Relaxed structures: Sc2Te3

In Sc2Te3, every Te atom was replaced by S or Se. Each began in the structure of Sc2Te3, and the atoms and the lattice relaxed within its symmetry.

Sc2Te3 (P21/m), relaxed in PBEsol (our DFT code):
{"group": "P2_1/m", "cell": {"a": 7.11, "b": 4.059, "c": 10.236, "beta": 102.93}, "sites": [["Sc", "2e", 0.1314, 0.75, 0.1462], ["Sc", "2e", 0.2698, 0.75, 0.5075], ["Te", "2e", 0.0302, 0.25, 0.3368], ["Te", "2e", 0.2569, 0.25, 0.9953], ["Te", "2e", 0.4768, 0.25, 0.6773]]}

Sc2Te3 (P21/m), relaxed in SCAN+rVV10 (VASP):
{"group": "P2_1/m", "cell": {"a": 7.225, "b": 4.123, "c": 10.378, "beta": 102.94}, "sites": [["Sc", "2e", 0.131, 0.75, 0.1465], ["Sc", "2e", 0.2702, 0.75, 0.51], ["Te", "2e", 0.0337, 0.25, 0.3395], ["Te", "2e", 0.2521, 0.25, 0.9969], ["Te", "2e", 0.4789, 0.25, 0.6743]]}

Sc2S3 (P21/m), relaxed in r2SCAN (our DFT code):
{"group": "P2_1/m", "cell": {"a": 6.446, "b": 3.719, "c": 9.299, "beta": 101.73}, "sites": [["S", "2e", 0.054, 0.25, 0.3485], ["S", "2e", 0.2316, 0.25, 0.9961], ["S", "2e", 0.4855, 0.25, 0.6638], ["Sc", "2e", 0.1409, 0.75, 0.146], ["Sc", "2e", 0.2679, 0.75, 0.5255]]}

Sc2S3 (P21/m), relaxed in PBEsol (our DFT code):
{"group": "P2_1/m", "cell": {"a": 6.37, "b": 3.669, "c": 9.169, "beta": 101.48}, "sites": [["S", "2e", 0.0543, 0.25, 0.347], ["S", "2e", 0.2341, 0.25, 0.9931], ["S", "2e", 0.4843, 0.25, 0.6662], ["Sc", "2e", 0.1416, 0.75, 0.1456], ["Sc", "2e", 0.2673, 0.75, 0.5242]]}

Sc2Se3 (P21/m), relaxed in r2SCAN (our DFT code):
{"group": "P2_1/m", "cell": {"a": 6.727, "b": 3.865, "c": 9.746, "beta": 102.32}, "sites": [["Sc", "2e", 0.1358, 0.75, 0.1461], ["Sc", "2e", 0.2686, 0.75, 0.5191], ["Se", "2e", 0.0454, 0.25, 0.3448], ["Se", "2e", 0.2399, 0.25, 0.9978], ["Se", "2e", 0.4831, 0.25, 0.6672]]}

Sc2Se3 (P21/m), relaxed in SCAN+rVV10 (VASP):
{"group": "P2_1/m", "cell": {"a": 6.685, "b": 3.855, "c": 9.655, "beta": 101.86}, "sites": [["Sc", "2e", 0.1377, 0.75, 0.1444], ["Sc", "2e", 0.2689, 0.75, 0.5193], ["Se", "2e", 0.0467, 0.25, 0.3439], ["Se", "2e", 0.2421, 0.25, 0.9938], ["Se", "2e", 0.4815, 0.25, 0.6693]]}
